Ba2Ca7Se3Te6 (Cm)

This crystal was modelled from Ca3STe2 (P-3m1) by replacing S by Se, then replacing 22.2% of the Ca by Ba in an ordered pattern.

How was it computed?
The geometry is from HSE06 (our DFT code, 420 eV cutoff) under symmetry constraints. Single-point runs followed with G0W0@r2SCAN (VASP).

Computing times, on virtual CPUs of a shared AMD EPYC server
Method | k-points | One run
HSE06 (our DFT code) | 3×3×2 | 1.8 min on 4 CPUs
r2SCAN (our DFT code) | 3×3×2 | 62 s on 2 CPUs
MS1 (VASP) | 3×3×2 | not given
r2SCAN+D4 (VASP) | 3×3×2 | not given
r2SCAN0 (VASP) | 2×2×1 | not given
G0W0@r2SCAN (VASP) | 2×2×1 | not given
evGW0@PBEsol (VASP) | 2×2×1 | not given
One run is the wall time to compute the 18-atom cell from scratch, at fixed geometry with those k-points, plus any analysis of its bands, orbitals and charges, which differs between methods.

The G0W0@r2SCAN gap is rough, as its basis and k-mesh aren't fully converged. Spin-orbit coupling is left out of the properties listed below, though the crystal holds Te.

What does the calculation predict?
Method | Band gap (eV) | Formation energy (eV/atom) | Volume per atom (Å³) | Harmonic-mean hole mass (m_e)
HSE06 | 2.32 | −1.954 | 32.73 | 0.39
G0W0@r2SCAN | 3.03 | n/a | n/a | n/a

In HSE06 the gap is indirect. The self-consistent evGW0@PBEsol in the program VASP gives a band gap of 2.78 eV. LDA in our DFT code disagrees on the band gap, giving 1.22 eV. PBEsol in the program Quantum ESPRESSO disagrees on the band gap, giving 1.33 eV.

What is known of its stability?
At 0 K, the machine-learned potential PET-MAD-S 1.6 finds no imaginary vibration in a supercell of 72 atoms. Its HSE06 energy of mixing from Ca3SeTe2 and Ba3SeTe2 in the P-3m1 structure is +35 meV/atom.

Where are the atoms?
The crystal is monoclinic, Cm (No. 8), with a = 7.837 Å, b = 13.549 Å, c = 11.096 Å, β = 90.3°. Its sites are Se 2a (0.017, 0, 0.4929), 4b (0.492, 0.1749, 0.4943); Ba 2a (0.994, 0, 0.0038), 2a (0.670, 0, 0.6483); Ca 4b (0.000, 0.3348, 0.0031), 2a (0.329, 0, 0.3460), 4b (0.337, 0.3332, 0.3461), 4b (0.167, 0.1659, 0.6492); Te 2a (0.334, 0, 0.8274), 4b (0.332, 0.3193, 0.8270), 4b (0.174, 0.1739, 0.1791), 2a (0.651, 0, 0.1843).